Trigonal Pb2Sb2STe4 from first principles

Pb2Sb2STe4 was built from Ge2Bi2STe4 (R3m; itself made from Ge2Bi2Te5 by substitution) by replacing Ge by Pb, then replacing Bi by Sb.

Structure relaxed by r2SCAN+rVV10 in our DFT code. Also run on that structure: the hybrid HSE06 (VASP). Relaxed separately: rVV10 (our DFT code).

Computing times, on virtual CPUs of a shared AMD EPYC server
Method | k-points | One run
r2SCAN+rVV10 (our DFT code) | 7×7×7 | 4 min on 2 CPUs
rVV10 (our DFT code) | 7×7×7 | 2.1 min on 1 CPU
r2SCAN (our DFT code) | 7×7×7 | 2 min on 1 CPU
TASK (VASP) | 7×7×7 | not given
PBE0 (VASP) | 4×4×4 | not given
HSE06 (VASP) | 4×4×4 | not given
One run is the wall time to compute the 9-atom cell from scratch, at fixed geometry with those k-points, plus any analysis of its bands, orbitals and charges, which differs between methods.

Spin-orbit coupling is left out of the properties listed below, though the crystal holds Pb, Sb and Te. The formation energy's elemental references include the S8 molecule.

{"space_group": "R3m (No. 160, hexagonal axes)", "abc_angstrom": [4.3, 4.3, 54.572], "angles": [90, 90, 120], "sites": [["S", "3a", 0, 0, 0.6079], ["Pb", "3a", 0, 0, 0.9184], ["Pb", "3a", 0, 0, 0.5065], ["Te", "3a", 0, 0, 0.3936], ["Te", "3a", 0, 0, 0.2047], ["Te", "3a", 0, 0, 0.7933], ["Te", "3a", 0, 0, 0.992], ["Sb", "3a", 0, 0, 0.0946], ["Sb", "3a", 0, 0, 0.689]]}

Property | Method and value
Band gap (eV) | r2SCAN+rVV10 gives 0.31, HSE06 gives 0.43, rVV10 gives 0.34
Formation energy (eV/atom) | r2SCAN+rVV10 gives −0.278, rVV10 gives −0.244
Volume per atom (Å³) | r2SCAN+rVV10 gives 32.36, rVV10 gives 33.87
Bulk modulus (GPa) | rVV10 gives 33

In r2SCAN+rVV10 the conduction edge is mainly Sb p and Te p. PBE0 typically makes a semiconductor's gap 0.5 eV too wide. The hybrid PBE0 in the program VASP disagrees on the band gap, giving 0.85 eV.

At 0 K, r2SCAN+rVV10 finds no imaginary vibration at the zone centre.